Relaxed structures from a DFT study of Sb on Se's site in ZnSe (F-43m)

They can include metastable forms and reference structures, such as a clean host or a free molecule. Learned potentials proposed many of the starting structures, and made any amorphous part.

A periodic cell (SbSe26Zn27, charge -1), relaxed in r2SCAN:
54
Lattice="-8.4998 0 8.4998 0 8.4998 8.4998 -8.4998 8.4998 0" pbc="T T T"
Zn -5.661 2.844 2.835
Zn -8.504 5.682 2.838
Zn -11.321 8.5 2.837
Zn -5.65 8.482 2.845
Zn -0.026 2.859 2.863
Se -4.244 4.256 4.252
Se -7.08 7.063 4.269
Se -9.94 9.913 4.277
Zn -8.499 2.837 5.684
Zn -2.831 2.838 5.664
Zn -11.331 5.665 5.667
Zn -5.677 5.675 5.664
Zn -14.16 8.499 5.672
Zn -8.502 8.499 5.657
Se -7.072 4.27 7.062
Se -9.909 7.073 7.086
Se -4.242 7.081 7.077
Se -12.717 9.913 7.053
Se -7.081 9.914 7.081
Se -9.916 12.755 7.08
Zn -11.314 2.838 8.499
Zn -5.63 2.861 8.467
Zn -14.159 5.683 8.492
Zn -8.496 5.652 8.501
Zn -2.83 5.676 8.508
Zn -11.34 8.497 8.495
Zn -5.659 8.501 8.493
Zn -0.013 8.484 8.483
Zn -8.501 11.343 8.495
Se -9.934 4.269 9.925
Se -12.726 7.061 9.917
Se -7.08 7.08 9.917
Sb -15.58 9.94 9.912
Se -9.916 9.914 9.914
Se -4.245 9.913 9.918
Se -12.723 12.772 9.91
Se -7.08 12.752 9.916
Se -9.936 15.562 9.916
Zn -11.33 5.675 11.321
Zn -8.503 8.501 11.336
Zn -11.348 11.339 11.334
Zn -14.165 14.155 11.332
Se -12.749 15.573 12.747
Se -9.919 7.08 12.755
Se -12.734 9.909 12.763
Se -7.079 9.914 12.75
Se -9.913 12.74 12.751
Se -15.585 12.771 12.771
Zn -14.162 11.338 14.148
Zn -11.331 8.526 14.164
Zn -16.987 14.175 14.166
Se -9.928 9.907 15.569
Se -12.746 12.739 15.583
Se -15.58 15.563 15.561

A periodic cell (SbSe26Zn27, charge +1), relaxed in r2SCAN:
54
Lattice="-8.4998 0 8.4998 0 8.4998 8.4998 -8.4998 8.4998 0" pbc="T T T"
Zn -2.84 5.672 2.853
Zn -5.619 8.446 2.899
Se -4.244 4.212 4.248
Se -9.864 9.906 4.202
Se -7.082 7.036 4.274
Zn -2.834 2.833 5.666
Zn -11.33 5.668 5.666
Zn -5.638 5.67 5.656
Zn -0.025 5.669 5.671
Zn -8.469 8.498 5.671
Zn -5.64 11.313 5.68
Se -7.124 4.288 7.04
Se -9.93 7.109 7.07
Se -4.244 7.067 7.08
Se -12.796 9.911 7.132
Se -7.071 9.909 7.086
Se -9.916 12.71 7.081
Zn -0.048 8.45 8.432
Zn -5.632 3.054 8.451
Zn -8.507 5.715 8.491
Zn -2.823 5.67 8.474
Zn -11.33 8.5 8.528
Zn -5.659 8.496 8.495
Zn -8.488 11.323 8.507
Zn -2.838 11.313 8.48
Zn -5.662 14.157 8.499
Se -9.943 4.278 9.879
Se -12.73 7.046 9.919
Se -7.078 7.085 9.919
Sb -15.58 9.865 9.91
Se -9.911 9.91 9.922
Se -4.249 9.91 9.908
Se -7.08 12.739 9.914
Se -9.933 15.542 9.911
Se -12.712 12.78 9.956
Zn -5.649 5.717 11.345
Zn -8.502 8.498 11.335
Zn -2.831 8.501 11.3
Zn -5.674 11.326 11.321
Zn -8.498 14.155 11.33
Zn -8.537 3.051 11.391
Zn -11.322 11.312 11.352
Se -9.916 7.066 12.749
Se -7.087 9.909 12.745
Se -12.724 9.898 12.774
Se -9.92 12.747 12.752
Se -15.532 12.784 12.79
Se -12.727 15.613 12.767
Zn -11.331 8.498 14.163
Zn -5.692 8.501 14.163
Zn -8.518 11.315 14.152
Se -9.937 9.897 15.555
Se -12.739 12.746 15.58
Se -15.581 15.536 15.558

A periodic cell (SbSe26Zn27, charge +1, atomic moments summing to 1.2 μB), relaxed in r2SCAN:
54
Lattice="-8.4998 0 8.4998 0 8.4998 8.4998 -8.4998 8.4998 0" pbc="T T T"
Zn -5.67 5.671 0.014
Zn -8.482 5.671 2.828
Zn -2.838 5.671 2.846
Zn -0.148 2.98 2.97
Zn -5.547 8.486 2.959
Se -4.248 4.235 4.247
Se -7.07 7.068 4.263
Se -9.927 9.877 4.268
Zn -2.831 2.86 5.666
Zn -11.331 5.668 5.666
Zn -5.65 5.669 5.659
Zn -0.011 5.669 5.672
Zn -8.475 8.488 5.69
Zn -2.833 8.456 5.665
Zn -5.651 11.325 5.698
Se -7.109 4.26 7.055
Se -9.917 7.078 7.082
Se -4.252 7.062 7.093
Se -12.729 9.877 7.067
Se -7.077 9.909 7.091
Se -9.907 12.735 7.089
Zn -5.533 2.98 8.343
Zn -0.131 8.486 8.355
Zn -8.495 5.694 8.5
Zn -2.823 5.669 8.485
Zn -11.309 8.49 8.522
Zn -5.664 8.501 8.5
Zn -8.488 11.331 8.508
Zn -2.865 11.33 8.489
Se -9.937 4.257 9.888
Se -12.737 7.071 9.927
Se -7.08 7.08 9.916
Sb -15.573 9.878 9.922
Se -9.905 9.909 9.919
Se -4.253 9.911 9.916
Se -12.73 12.747 9.94
Se -7.079 12.747 9.917
Se -9.913 15.577 9.912
Zn -5.669 5.691 11.328
Zn -8.497 8.502 11.332
Zn -2.855 8.494 11.314
Zn -11.301 11.325 11.344
Zn -5.671 11.334 11.325
Se -9.905 7.063 12.745
Se -7.081 9.91 12.742
Se -9.909 12.766 12.74
Se -12.745 15.574 12.748
Se -12.686 9.931 12.811
Se -15.554 12.748 12.77
Zn -5.681 8.494 14.138
Zn -8.507 11.332 14.128
Se -9.976 9.94 15.517
Se -12.754 12.767 15.589
Se -15.582 15.574 15.577

A periodic cell (SbSe26Zn27, charge +3), relaxed in r2SCAN:
54
Lattice="-8.4998 0 8.4998 0 8.4998 8.4998 -8.4998 8.4998 0" pbc="T T T"
Zn -5.671 5.662 0.021
Zn -8.475 5.663 2.826
Zn -2.847 5.678 2.859
Zn -0.178 3.001 2.994
Zn -5.522 8.498 2.984
Se -4.253 4.234 4.244
Se -7.078 7.08 4.256
Se -9.927 9.866 4.267
Zn -2.831 2.88 5.665
Zn -11.33 5.67 5.665
Zn -5.637 5.678 5.653
Zn -0.026 5.672 5.676
Zn -2.83 8.434 5.666
Zn -8.477 8.494 5.708
Zn -5.651 11.32 5.718
Se -7.115 4.249 7.059
Se -9.916 7.069 7.08
Se -4.258 7.065 7.102
Se -12.729 9.865 7.068
Se -7.077 9.907 7.095
Se -9.901 12.73 7.096
Zn -5.508 2.998 8.316
Zn -0.162 8.487 8.325
Zn -8.492 5.699 8.503
Zn -2.817 5.674 8.469
Zn -11.289 8.495 8.519
Zn -5.675 8.508 8.512
Zn -8.479 11.326 8.516
Zn -2.884 11.327 8.493
Se -9.935 4.247 9.881
Se -12.744 7.085 9.917
Se -7.081 7.075 9.915
Sb -15.575 9.853 9.919
Se -9.901 9.908 9.918
Se -4.258 9.91 9.915
Se -7.079 12.745 9.919
Se -9.906 15.588 9.925
Se -12.734 12.73 9.95
Zn -5.674 5.695 11.322
Zn -8.485 8.508 11.319
Zn -2.875 8.5 11.316
Zn -11.279 11.319 11.344
Zn -5.676 11.329 11.32
Se -9.896 7.064 12.737
Se -7.082 9.909 12.737
Se -9.909 12.77 12.74
Se -12.747 15.564 12.748
Se -12.676 9.935 12.819
Se -15.545 12.732 12.764
Zn -5.68 8.498 14.119
Zn -8.503 11.328 14.111
Se -9.986 9.947 15.51
Se -12.753 12.77 15.587
Se -15.572 15.583 15.586

A periodic cell (SbSe26Zn27, atomic moments summing to 0.6 μB), relaxed in r2SCAN:
54
Lattice="-8.4998 0 8.4998 0 8.4998 8.4998 -8.4998 8.4998 0" pbc="T T T"
Zn -5.631 8.451 2.872
Se -4.244 4.232 4.246
Se -9.897 9.913 4.231
Se -7.084 7.047 4.268
Zn -2.833 2.831 5.661
Zn -5.657 5.67 5.655
Zn -0.008 5.665 5.661
Zn -8.484 8.497 5.661
Se -7.106 4.28 7.045
Se -9.922 7.095 7.073
Se -4.246 7.072 7.075
Se -12.762 9.913 7.094
Se -7.077 9.91 7.08
Se -9.916 12.728 7.078
Zn -0.039 8.451 8.444
Zn -5.639 2.978 8.457
Zn -8.502 5.691 8.491
Zn -2.833 5.665 8.485
Zn -11.336 8.498 8.51
Zn -5.659 8.499 8.492
Zn -8.493 11.33 8.5
Se -9.941 4.274 9.889
Se -12.728 7.05 9.913
Se -7.079 7.084 9.914
Sb -15.587 9.887 9.906
Se -9.915 9.911 9.915
Se -4.245 9.912 9.909
Se -7.08 12.744 9.911
Se -12.721 12.772 9.937
Se -9.937 15.546 9.908
Zn -11.334 5.67 11.333
Zn -5.656 5.692 11.335
Zn -8.502 8.5 11.332
Zn -2.826 8.497 11.311
Zn -11.334 11.317 11.344
Zn -5.667 11.332 11.324
Zn -8.502 14.163 11.33
Zn -8.527 2.977 11.365
Se -9.915 7.07 12.745
Se -7.082 9.91 12.745
Se -9.92 12.742 12.748
Se -12.732 9.896 12.762
Se -15.552 12.775 12.777
Se -12.735 15.594 12.754
Zn -11.335 8.503 14.155
Zn -5.678 8.497 14.163
Zn -14.148 11.318 14.162
Zn -8.514 11.32 14.161
Zn -11.331 14.164 14.164
Se -9.937 9.896 15.555
Se -12.744 12.741 15.577
Se -15.581 15.543 15.551
Zn -11.327 11.32 16.98
Zn -14.161 14.165 16.991

A periodic cell (SbSe26Zn27, charge +2, atomic moments summing to 0.5 μB), relaxed in r2SCAN:
54
Lattice="-8.4998 0 8.4998 0 8.4998 8.4998 -8.4998 8.4998 0" pbc="T T T"
Zn -5.669 5.655 0.013
Zn -2.846 5.673 2.856
Zn -0.132 3.031 2.96
Zn -5.56 8.476 2.952
Se -4.25 4.22 4.244
Se -9.899 9.882 4.239
Se -7.077 7.059 4.261
Zn -2.831 2.859 5.665
Zn -11.329 5.673 5.666
Zn -5.639 5.671 5.653
Zn -0.022 5.671 5.677
Zn -8.468 8.495 5.689
Zn -2.832 8.458 5.665
Zn -5.647 11.317 5.7
Se -7.121 4.268 7.052
Se -9.923 7.093 7.076
Se -4.25 7.058 7.092
Se -12.758 9.884 7.096
Se -7.072 9.907 7.091
Se -9.906 12.72 7.089
Zn -5.549 3.03 8.357
Zn -0.119 8.477 8.365
Zn -8.5 5.714 8.497
Zn -2.816 5.671 8.473
Zn -11.312 8.497 8.529
Zn -5.665 8.5 8.502
Zn -8.484 11.319 8.511
Zn -2.862 11.322 8.488
Se -9.939 4.263 9.878
Se -12.742 7.066 9.921
Se -7.079 7.081 9.916
Sb -15.576 9.86 9.92
Se -9.906 9.907 9.923
Se -4.252 9.908 9.909
Se -7.08 12.737 9.916
Se -9.913 15.569 9.917
Se -12.728 12.754 9.951
Zn -5.662 5.712 11.335
Zn -8.495 8.5 11.329
Zn -2.851 8.501 11.305
Zn -11.3 11.318 11.346
Zn -5.675 11.321 11.32
Zn -8.484 14.155 11.327
Se -9.906 7.059 12.743
Se -7.087 9.909 12.742
Se -9.915 12.761 12.745
Se -12.694 9.919 12.801
Se -15.54 12.756 12.774
Se -12.737 15.59 12.757
Zn -5.689 8.5 14.141
Zn -8.509 11.324 14.131
Se -9.967 9.927 15.526
Se -12.747 12.761 15.584
Se -15.577 15.564 15.579

A periodic cell (SbSe63Zn64, charge -1), relaxed in r2SCAN:
128
Lattice="-11.333 0 11.333 0 11.333 11.333 -11.333 11.333 0" pbc="T T T"
Zn -5.66 2.833 2.831
Zn -8.502 5.676 2.831
Zn -11.335 8.519 2.835
Zn -14.149 11.333 2.835
Zn -0.026 2.858 2.86
Zn -8.477 11.308 2.855
Se -4.253 4.254 4.253
Se -7.081 7.082 4.252
Se -9.912 9.881 4.285
Se -12.787 12.753 4.288
Zn -11.335 11.333 5.649
Zn -8.502 2.833 5.673
Zn -2.846 2.833 5.679
Zn -11.339 5.669 5.669
Zn -5.669 5.669 5.664
Zn -14.167 8.499 5.667
Zn -8.505 8.491 5.678
Zn -16.998 11.329 5.668
Se -7.08 4.254 7.08
Se -9.922 7.082 7.083
Se -4.25 7.084 7.083
Se -12.751 9.913 7.085
Se -7.081 9.914 7.084
Se -15.582 12.742 7.083
Se -9.917 12.748 7.078
Se -12.753 15.587 7.085
Zn -11.332 2.835 8.52
Zn -5.653 2.834 8.485
Zn -14.165 5.666 8.5
Zn -8.504 5.681 8.488
Zn -2.831 5.669 8.501
Zn -16.998 8.499 8.498
Zn -11.339 8.498 8.499
Zn -5.668 8.506 8.5
Zn -19.83 11.333 8.516
Zn -14.168 11.328 8.498
Zn -8.503 11.337 8.493
Zn -11.332 14.166 8.492
Se -9.909 4.283 9.882
Se -12.749 7.081 9.916
Se -7.079 7.087 9.912
Se -15.58 9.913 9.914
Se -9.916 9.914 9.916
Se -4.252 9.914 9.914
Se -12.751 12.749 9.915
Se -7.082 12.748 9.915
Se -18.377 12.753 9.877
Se -15.58 15.587 9.913
Se -9.917 15.583 9.915
Se -12.752 18.415 9.914
Zn -14.147 2.835 11.333
Zn -8.47 2.859 11.304
Zn -11.333 5.648 11.333
Zn -16.997 5.669 11.327
Zn -5.655 5.682 11.336
Zn -19.831 8.519 11.33
Zn -14.167 8.498 11.326
Zn -8.502 8.495 11.335
Zn -2.846 8.491 11.337
Zn -17.016 11.333 11.33
Zn -11.335 11.333 11.331
Zn -5.66 11.337 11.336
Zn -0.023 11.309 11.31
Zn -14.174 14.166 11.334
Zn -8.498 14.17 11.331
Zn -11.331 17.009 11.335
Se -15.582 7.082 12.744
Se -9.916 7.077 12.75
Se -12.75 9.914 12.749
Se -7.082 9.914 12.75
Se -15.588 12.748 12.748
Se -9.916 12.749 12.75
Sb -21.249 12.759 12.748
Se -18.381 15.618 12.743
Se -12.751 15.583 12.748
Se -9.916 18.421 12.749
Se -12.785 21.213 12.745
Se -12.784 4.283 12.757
Se -18.38 9.88 12.753
Se -4.245 12.748 12.751
Se -7.082 15.583 12.751
Se -15.583 18.416 12.755
Zn -14.177 5.681 14.161
Zn -16.987 8.491 14.161
Zn -11.331 8.495 14.164
Zn -14.173 11.337 14.163
Zn -8.498 11.333 14.168
Zn -17.02 14.168 14.165
Zn -11.335 14.17 14.168
Zn -19.833 16.982 14.166
Zn -14.169 17.002 14.171
Zn -16.999 19.832 14.172
Se -12.753 7.086 15.587
Se -15.581 9.914 15.585
Se -9.916 9.914 15.584
Se -18.385 12.743 15.614
Se -12.75 12.748 15.584
Se -7.082 12.749 15.584
Se -21.256 15.617 15.617
Se -15.582 15.581 15.583
Se -9.915 15.583 15.584
Se -18.415 18.415 15.584
Se -12.751 18.412 15.585
Se -15.584 21.246 15.585
Zn -11.329 5.681 17.01
Zn -14.165 8.506 16.997
Zn -16.99 11.342 17.009
Zn -11.33 11.337 17.006
Zn -19.833 14.168 16.979
Zn -14.168 14.173 17.002
Zn -17 16.999 16.999
Zn -19.827 19.832 17
Se -12.752 9.914 18.414
Se -9.915 12.748 18.421
Se -15.583 12.753 18.416
Se -18.416 15.581 18.417
Se -12.749 15.581 18.416
Se -21.243 18.415 18.415
Se -15.582 18.411 18.416
Se -18.413 21.246 18.414
Zn -11.328 8.491 19.82
Zn -14.177 11.342 19.822
Zn -16.997 14.173 19.83
Zn -19.827 17.002 19.829
Se -12.781 12.742 21.218
Se -15.583 15.581 21.25
Se -18.414 18.412 21.248
Se -21.253 21.214 21.214

A periodic cell (SbSe63Zn64, charge +1, atomic moments summing to 1.2 μB), relaxed in r2SCAN:
128
Lattice="-11.333 0 11.333 0 11.333 11.333 -11.333 11.333 0" pbc="T T T"
Zn -8.505 8.504 0.015
Zn -8.498 5.664 2.835
Zn -2.857 5.684 2.844
Zn -11.318 8.504 2.829
Zn -5.649 8.483 2.853
Zn -0.145 2.975 2.97
Zn -8.382 11.32 2.961
Se -4.25 4.241 4.249
Se -7.077 7.072 4.256
Se -9.899 9.899 4.274
Se -12.762 12.717 4.267
Zn -2.849 2.845 5.684
Zn -5.663 5.663 5.669
Zn -0.01 5.68 5.689
Zn -14.165 8.501 5.666
Zn -8.48 8.482 5.686
Zn -2.831 8.484 5.667
Zn -11.309 11.318 5.692
Zn -5.625 11.303 5.708
Zn -8.48 14.155 5.705
Se -7.083 4.242 7.082
Se -9.921 7.082 7.081
Se -4.248 7.071 7.085
Se -12.75 9.914 7.086
Se -7.075 9.902 7.097
Se -15.582 12.734 7.084
Se -9.912 12.745 7.096
Se -12.747 15.574 7.087
Zn -5.649 2.846 8.483
Zn -8.488 5.686 8.473
Zn -2.834 5.665 8.499
Zn -17 8.501 8.501
Zn -11.33 8.504 8.502
Zn -5.665 8.484 8.503
Zn -0.016 8.486 8.485
Zn -14.158 11.331 8.51
Zn -8.492 11.327 8.508
Zn -2.876 11.305 8.457
Zn -11.33 14.165 8.512
Zn -5.67 14.167 8.502
Zn -8.5 17.004 8.513
Se -9.943 4.267 9.885
Se -12.754 7.087 9.913
Se -7.085 7.071 9.921
Se -15.582 9.915 9.918
Se -9.916 9.914 9.918
Se -4.257 9.905 9.914
Se -18.4 12.719 9.902
Se -12.746 12.745 9.92
Se -7.083 12.749 9.917
Se -15.579 15.574 9.919
Se -9.914 15.582 9.919
Se -12.75 18.408 9.916
Zn -8.371 2.975 11.182
Zn -0.137 11.322 11.189
Zn -11.333 5.699 11.332
Zn -5.646 5.679 11.323
Zn -14.165 8.504 11.335
Zn -8.496 8.508 11.329
Zn -2.845 8.488 11.318
Zn -11.329 11.333 11.337
Zn -5.675 11.329 11.326
Zn -14.155 14.165 11.337
Zn -8.5 14.166 11.335
Zn -2.875 14.162 11.317
Zn -11.332 16.996 11.334
Zn -5.679 17.006 11.334
Zn -16.977 11.319 11.359
Se -12.776 4.263 12.724
Se -15.584 7.082 12.745
Se -9.916 7.089 12.75
Se -12.749 9.914 12.75
Se -9.916 12.749 12.75
Se -4.261 12.746 12.746
Se -7.084 15.583 12.749
Se -12.756 21.245 12.74
Se -18.398 9.902 12.769
Se -7.084 9.914 12.75
Sb -21.245 12.708 12.753
Se -15.572 12.746 12.755
Se -18.398 15.585 12.774
Se -12.747 15.582 12.752
Se -15.58 18.414 12.755
Se -9.915 18.413 12.751
Zn -2.859 11.324 14.148
Zn -8.502 5.695 14.164
Zn -11.337 8.508 14.169
Zn -5.67 8.504 14.164
Zn -14.159 11.327 14.174
Zn -8.503 11.334 14.162
Zn -16.964 14.154 14.185
Zn -11.331 14.166 14.166
Zn -5.677 14.167 14.165
Zn -14.154 17.004 14.166
Se -12.745 7.07 15.581
Se -15.57 9.903 15.59
Se -9.916 9.914 15.582
Se -12.749 12.749 15.583
Se -7.085 12.746 15.58
Se -21.224 15.588 15.605
Se -15.572 15.595 15.586
Se -9.917 15.583 15.581
Se -18.414 18.417 15.585
Se -12.743 18.43 15.576
Se -15.584 21.247 15.582
Se -18.34 12.759 15.661
Zn -8.502 8.503 16.995
Zn -11.34 11.328 16.991
Zn -5.674 11.332 16.99
Zn -14.164 14.166 16.995
Zn -8.501 14.167 16.988
Zn -16.996 17.003 17.003
Zn -11.332 17.006 16.987
Se -12.753 9.905 18.407
Se -9.92 12.747 18.404
Se -15.583 12.759 18.416
Se -18.412 15.595 18.429
Se -12.756 15.597 18.401
Se -21.243 18.414 18.419
Se -15.583 18.421 18.416
Se -18.416 21.246 18.413
Zn -8.517 11.324 19.804
Zn -11.349 14.163 19.789
Zn -14.17 17.004 19.829
Se -12.829 12.772 21.168
Se -15.597 15.597 21.245
Se -21.258 21.242 21.237
Se -18.423 18.43 21.256

A periodic cell (SbSe63Zn64, atomic moments summing to 0.6 μB), relaxed in r2SCAN:
128
Lattice="-11.333 0 11.333 0 11.333 11.333 -11.333 11.333 0" pbc="T T T"
Zn -2.85 5.685 2.835
Zn -11.333 8.503 2.831
Zn -5.652 8.479 2.84
Zn -8.452 11.277 2.893
Se -4.243 4.24 4.247
Se -12.718 12.755 4.22
Se -7.076 7.066 4.256
Se -9.909 9.87 4.286
Zn -5.662 5.655 5.668
Zn -0.003 5.687 5.686
Zn -14.165 8.503 5.665
Zn -8.491 8.477 5.682
Zn -2.833 8.496 5.665
Zn -11.315 11.331 5.659
Zn -5.647 11.326 5.685
Zn -14.157 14.161 5.658
Se -7.084 4.241 7.087
Se -9.925 7.081 7.084
Se -4.249 7.073 7.083
Se -12.75 9.927 7.077
Se -7.079 9.906 7.087
Se -15.582 12.748 7.083
Se -9.912 12.748 7.083
Se -12.747 15.573 7.079
Zn -14.168 5.67 8.498
Zn -8.496 5.688 8.479
Zn -17 8.503 8.501
Zn -11.335 8.511 8.494
Zn -5.667 8.496 8.5
Zn -0.009 8.477 8.482
Zn -14.165 11.334 8.502
Zn -8.496 11.333 8.498
Zn -2.852 11.326 8.479
Zn -17.008 14.161 8.507
Zn -11.328 14.165 8.5
Zn -14.17 16.987 8.496
Se -9.944 4.296 9.874
Se -12.759 7.102 9.907
Se -7.083 7.078 9.917
Se -15.591 9.928 9.917
Se -9.916 9.917 9.916
Se -4.253 9.906 9.913
Se -12.749 12.749 9.916
Se -7.08 12.748 9.915
Se -18.446 12.756 9.946
Se -15.588 15.573 9.919
Se -9.915 15.581 9.916
Se -12.756 18.398 9.909
Zn -8.47 3.003 11.293
Zn -11.34 5.699 11.325
Zn -5.649 5.685 11.33
Zn -19.833 8.503 11.333
Zn -14.173 8.512 11.331
Zn -8.498 8.505 11.332
Zn -2.848 8.479 11.324
Zn -11.332 11.336 11.333
Zn -5.664 11.333 11.329
Zn -0.049 11.277 11.272
Zn -14.165 14.165 11.338
Zn -8.498 14.167 11.332
Zn -11.331 17 11.334
Zn -17.009 11.331 11.352
Se -12.784 4.291 12.724
Se -15.581 7.081 12.741
Se -12.749 9.917 12.75
Sb -21.249 12.71 12.749
Se -9.916 12.749 12.75
Se -4.248 12.748 12.746
Se -7.081 15.581 12.749
Se -9.916 18.414 12.749
Se -12.78 21.208 12.738
Se -9.915 7.089 12.75
Se -18.385 9.875 12.76
Se -7.081 9.917 12.75
Se -15.583 12.748 12.753
Se -18.379 15.624 12.775
Se -12.75 15.581 12.751
Se -15.583 18.413 12.758
Zn -2.823 11.331 14.146
Zn -11.361 3.003 14.206
Zn -8.49 5.699 14.174
Zn -11.334 8.505 14.168
Zn -5.658 8.512 14.168
Zn -14.168 11.333 14.169
Zn -8.499 11.336 14.166
Zn -16.997 14.154 14.183
Zn -11.334 14.167 14.167
Zn -5.666 14.165 14.161
Zn -14.165 16.999 14.17
Zn -8.501 17 14.164
Se -12.749 7.078 15.583
Se -15.579 9.907 15.586
Se -9.915 9.917 15.584
Se -18.378 12.734 15.621
Se -12.75 12.748 15.585
Se -7.082 12.749 15.583
Se -21.219 15.629 15.626
Se -15.581 15.584 15.586
Se -9.916 15.581 15.584
Se -18.403 18.435 15.593
Se -12.751 18.415 15.584
Se -15.572 21.261 15.583
Zn -8.497 8.512 17.006
Zn -11.336 11.333 17.001
Zn -5.667 11.333 16.997
Zn -19.813 14.154 17.004
Zn -14.168 14.168 17.001
Zn -8.504 14.165 16.999
Zn -16.996 17.003 17.002
Zn -11.337 16.999 16.997
Se -12.753 9.906 18.411
Se -9.918 12.748 18.417
Se -15.582 12.75 18.416
Se -18.411 15.584 18.42
Se -12.753 15.584 18.413
Se -21.239 18.413 18.415
Se -15.582 18.421 18.417
Se -18.414 21.26 18.424
Zn -8.517 11.33 19.84
Zn -16.996 14.168 19.832
Zn -11.351 14.154 19.829
Zn -19.828 16.999 19.835
Se -12.787 12.734 21.21
Se -15.583 15.584 21.247
Se -18.413 18.415 21.248
Se -21.256 21.203 21.212
Zn -14.167 14.154 22.648
Zn -17 16.999 22.662

A periodic cell (SbSe26Zn27, charge +2, net moment 1 μB), relaxed in HSE06:
54
Lattice="-8.4998 0 8.4998 0 8.4998 8.4998 -8.4998 8.4998 0" pbc="T T T"
Zn -5.677 5.658 0.022
Zn -8.474 5.658 2.82
Zn -2.844 5.666 2.857
Zn -0.211 3.135 3.035
Zn -5.505 8.447 3.009
Se -4.245 4.211 4.249
Se -9.872 9.864 4.215
Se -7.07 7.061 4.262
Zn -2.829 2.847 5.667
Zn -11.33 5.671 5.666
Zn -5.637 5.664 5.655
Zn -0.021 5.665 5.679
Zn -2.83 8.447 5.666
Zn -8.45 8.485 5.705
Zn -5.641 11.311 5.717
Se -7.141 4.267 7.046
Se -9.924 7.097 7.076
Se -4.249 7.053 7.093
Se -12.784 9.864 7.122
Se -7.071 9.908 7.096
Se -9.908 12.711 7.087
Zn -5.474 3.133 8.279
Zn -0.178 8.447 8.303
Zn -8.496 5.725 8.499
Zn -2.814 5.665 8.476
Zn -11.295 8.487 8.547
Zn -5.662 8.495 8.499
Zn -8.482 11.319 8.515
Zn -2.884 11.319 8.478
Se -9.944 4.261 9.857
Se -12.744 7.07 9.929
Se -7.079 7.085 9.915
Sb -15.572 9.779 9.919
Se -9.901 9.908 9.926
Se -4.256 9.909 9.908
Se -7.079 12.74 9.918
Se -9.907 15.577 9.912
Se -12.726 12.75 9.967
Zn -5.668 5.72 11.329
Zn -8.497 8.494 11.333
Zn -2.868 8.492 11.291
Zn -5.676 11.321 11.319
Zn -11.284 11.311 11.353
Se -9.905 7.054 12.745
Se -7.088 9.909 12.738
Se -9.91 12.778 12.735
Se -12.683 9.933 12.814
Se -15.525 12.752 12.777
Se -12.739 15.591 12.753
Zn -5.704 8.49 14.123
Zn -8.518 11.321 14.108
Se -9.979 9.947 15.514
Se -12.757 12.778 15.589
Se -15.581 15.57 15.581

A periodic cell (SbSe26Zn27, charge +1, net moment 2 μB), relaxed in HSE06:
54
Lattice="-8.4998 0 8.4998 0 8.4998 8.4998 -8.4998 8.4998 0" pbc="T T T"
Zn -5.672 5.671 0.018
Zn -8.478 5.671 2.824
Zn -2.841 5.669 2.843
Zn -0.174 3.005 2.993
Zn -5.526 8.47 2.982
Se -4.245 4.233 4.25
Se -7.075 7.072 4.264
Se -9.924 9.868 4.264
Zn -2.829 2.85 5.666
Zn -11.331 5.668 5.666
Zn -5.652 5.669 5.657
Zn -0.007 5.668 5.675
Zn -8.471 8.488 5.695
Zn -2.831 8.453 5.665
Zn -5.652 11.324 5.702
Se -7.116 4.263 7.053
Se -9.917 7.078 7.081
Se -4.25 7.061 7.093
Se -12.732 9.869 7.071
Se -7.076 9.91 7.094
Se -9.91 12.734 7.087
Zn -5.511 3.004 8.317
Zn -0.153 8.472 8.333
Zn -8.495 5.697 8.501
Zn -2.82 5.668 8.49
Zn -11.304 8.488 8.525
Zn -5.663 8.499 8.499
Zn -8.489 11.331 8.507
Zn -2.87 11.332 8.489
Se -9.938 4.259 9.882
Se -12.738 7.077 9.924
Se -7.08 7.082 9.916
Sb -15.569 9.849 9.925
Se -9.903 9.911 9.92
Se -4.256 9.911 9.913
Se -12.732 12.746 9.945
Se -7.079 12.742 9.917
Se -9.912 15.583 9.916
Zn -5.67 5.694 11.326
Zn -8.498 8.499 11.332
Zn -2.86 8.493 11.311
Zn -11.296 11.324 11.344
Zn -5.668 11.333 11.326
Se -9.904 7.06 12.744
Se -7.082 9.912 12.739
Se -9.908 12.772 12.737
Se -12.745 15.574 12.749
Se -12.682 9.94 12.815
Se -15.549 12.749 12.768
Zn -5.684 8.493 14.133
Zn -8.508 11.332 14.123
Se -9.981 9.951 15.514
Se -12.757 12.771 15.589
Se -15.577 15.579 15.579

A periodic cell (SbSe26Zn27, charge -1), relaxed in HSE06:
54
Lattice="-8.4998 0 8.4998 0 8.4998 8.4998 -8.4998 8.4998 0" pbc="T T T"
Zn -5.661 2.844 2.835
Zn -8.504 5.682 2.838
Zn -11.321 8.5 2.837
Zn -5.65 8.482 2.845
Zn -0.026 2.859 2.863
Se -4.244 4.256 4.252
Se -7.08 7.063 4.269
Se -9.94 9.913 4.277
Zn -8.499 2.837 5.684
Zn -2.831 2.838 5.664
Zn -11.331 5.665 5.667
Zn -5.677 5.675 5.664
Zn -14.16 8.499 5.672
Zn -8.502 8.499 5.657
Se -7.072 4.27 7.062
Se -9.909 7.073 7.086
Se -4.242 7.081 7.077
Se -12.717 9.913 7.053
Se -7.081 9.914 7.081
Se -9.916 12.755 7.08
Zn -11.314 2.838 8.499
Zn -5.63 2.861 8.467
Zn -14.159 5.683 8.492
Zn -8.496 5.652 8.501
Zn -2.83 5.676 8.508
Zn -11.34 8.497 8.495
Zn -5.659 8.501 8.493
Zn -0.013 8.484 8.483
Zn -8.501 11.343 8.495
Se -9.934 4.269 9.925
Se -12.726 7.061 9.917
Se -7.08 7.08 9.917
Sb -15.58 9.94 9.912
Se -9.916 9.914 9.914
Se -4.245 9.913 9.918
Se -12.723 12.772 9.91
Se -7.08 12.752 9.916
Se -9.936 15.562 9.916
Zn -11.33 5.675 11.321
Zn -8.503 8.501 11.336
Zn -11.348 11.339 11.334
Zn -14.165 14.155 11.332
Se -12.749 15.573 12.747
Se -9.919 7.08 12.755
Se -12.734 9.909 12.763
Se -7.079 9.914 12.75
Se -9.913 12.74 12.751
Se -15.585 12.771 12.771
Zn -14.162 11.338 14.148
Zn -11.331 8.526 14.164
Zn -16.987 14.175 14.166
Se -9.928 9.907 15.569
Se -12.746 12.739 15.583
Se -15.58 15.563 15.561
